Relaxed structures: K3B2Nb3O12

One point defect at a time was put into K3B2Nb3O12: B vacancy; Nb-on-K antisite. The perfect cell has 40 atoms. Its lattice was held, and the atoms relaxed.

K3B2Nb3O12 (P-62m), relaxed in PBE (Quantum ESPRESSO):
{"group": "P-62m", "cell": {"a": 8.893, "c": 3.931}, "sites": [["B", "2c", "1/3", "2/3", 0], ["K", "3g", 0, 0.5956, 0.5], ["Nb", "3f", 0, 0.2461, 0], ["O", "3f", 0, 0.8228, 0], ["O", "3g", 0, 0.2634, 0.5], ["O", "6j", 0.1896, 0.5028, 0]]}

A neutral B vacancy in K3B2Nb3O12 (P-62m), 40-atom cell, spin-polarized, relaxed in PBE (Quantum ESPRESSO):
{"group": "P-6", "cell": {"a": 8.893, "c": 7.862}, "sites": [["B", "1c", "1/3", "2/3", 0], ["B", "1d", "1/3", "2/3", 0.5], ["B", "1f", "2/3", "1/3", 0.5], ["K", "6l", 0.4098, 0.4042, 0.2518], ["Nb", "3j", 0.2549, 0.016, 0], ["Nb", "3k", 0.0024, 0.2472, 0.5], ["O", "3j", 0.1966, 0.1911, 0], ["O", "3j", 0.2029, 0.4999, 0], ["O", "3j", 0.4914, 0.1362, 0], ["O", "3k", 0.1797, 0.178, 0.5], ["O", "3k", 0.1879, 0.5043, 0.5], ["O", "3k", 0.5023, 0.1893, 0.5], ["O", "6l", 0.0088, 0.257, 0.2531]]}

A neutral Nb-on-K antisite in K3B2Nb3O12 (P-62m), 40-atom cell, relaxed in PBE (Quantum ESPRESSO):
{"group": "Amm2", "cell": {"a": 7.862, "b": 15.402, "c": 8.893}, "sites": [["B", "8f", 0.2234, 0.1642, 0.5042], ["K", "2b", 0.5, 0, 0.6109], ["K", "4d", 0, 0.1967, 0.2031], ["K", "4e", 0.5, 0.214, 0.1893], ["Nb", "2a", 0, 0, 0.5392], ["Nb", "4c", 0.2503, 0, 0.2353], ["Nb", "8f", 0.2478, 0.124, 0.8767], ["O", "2a", 0, 0, 0.2129], ["O", "2b", 0.5, 0, 0.2932], ["O", "4c", 0.2303, 0, 0.8141], ["O", "4d", 0, 0.1338, 0.8974], ["O", "4e", 0.5, 0.1267, 0.8529], ["O", "8f", 0.1828, 0.084, 0.4321], ["O", "8f", 0.224, 0.1607, 0.6579], ["O", "8f", 0.2574, 0.238, 0.4264], ["O", "8f", 0.2727, 0.0921, 0.0925]]}
